Computed properties of Mo4Rh (R-3m)

This crystal was modelled from Nb4Rh (R-3m) by replacing Nb by Mo.

Method
We optimised the atoms and lattice with plane-wave r2SCAN, keeping the symmetry. For comparison we relaxed it with PBEsol.

Computing times, on virtual CPUs of a shared AMD EPYC server
Method | k-points | One run
r2SCAN | 11×11×11 | 49 s on 1 CPU
PBEsol | 11×11×11 | 28 s on 1 CPU
r2SCAN+SOC | 11×11×11 | 68 s on 2 CPUs
HSE06 | 9×9×9 | 42 s on 6 CPUs
HSE12s | 9×9×9 | 48 s on 6 CPUs
PBEsol+DMFT (w2dynamics) | 12×12×12 | not given
One run is the wall time to compute the 5-atom cell from scratch, at fixed geometry with those k-points, plus any analysis of its bands, orbitals and charges, which differs between methods. DMFT's k-points and times are for primitive cells, which can have fewer atoms, and one run covers its bands and all the iterations of its loop.

The plasma energy is the unscreened one, from the bands' slopes on the Fermi surface, which was sampled on a fine grid of its own, and not on the k-mesh. It is not the plasmon's energy, which is shifted by transitions between bands. Among metals that have been measured, Drude fits to optical data mostly come within 10% of such values for simple and noble metals. They are up to about 40% lower for transition metals and their compounds, and lower still for strongly correlated ones. The mean over directions is a root mean square. The resistivity is only the part that phonons cause in a perfect, ordered crystal, by the Boltzmann equation with harmonic phonons and no thermal expansion. In tests, half of 74 compounds measured 1.1 to 2 times r2SCAN's value, or 1.2 to 2.1 times PBEsol's, in part from their defects. A quarter measured more, carbides often several times as much, and a few about a third less than was computed. With a mean free path under about 3 nm a real metal's resistivity begins to saturate. That is left out, and may be why PBEsol puts titanium's and vanadium's about 25% high. Vanadium's is 60% high in r2SCAN, which makes its coupling too strong. The mean over directions is the inverse of the mean conductivity, and is near a polycrystal's value.

Structure
The crystal is trigonal, R-3m (No. 166, hexagonal axes), with a = 4.443 Å, c = 13.470 Å. Its sites are Mo 6c (0, 0, 0.2076), 6c (0, 0, 0.4081); Rh 3a (0, 0, 0).

Properties
Method | Formation energy (eV/atom) | Volume per atom (Å³) | Resistivity from phonons at 300 K (mean over directions), in μΩ cm | Drude plasma energy (mean over directions), in eV
r2SCAN | 0.102 | 15.35 | 37.7 | 5.28
PBEsol | 0.097 | 15.06 | 38.7 | 5.20

It has no band gap in r2SCAN, and the states at the Fermi level are mainly Mo d and Rh d. It has none in HSE06 or HSE12s either. Dynamical mean-field theory (PBEsol+DMFT in w2dynamics; U = 3.2 eV and J = 0.53 eV on Mo d; U = 4.5 eV and J = 0.67 eV on Rh d) describes the paramagnet at 600 K. Such results depend on U and J. The paramagnet is a Fermi liquid. It has a mass enhancement of 1.1 and no large unscreened d moment.

Stability
At 0 K, r2SCAN finds no imaginary vibration in a supercell of 320 atoms. In r2SCAN it is unstable against its elements.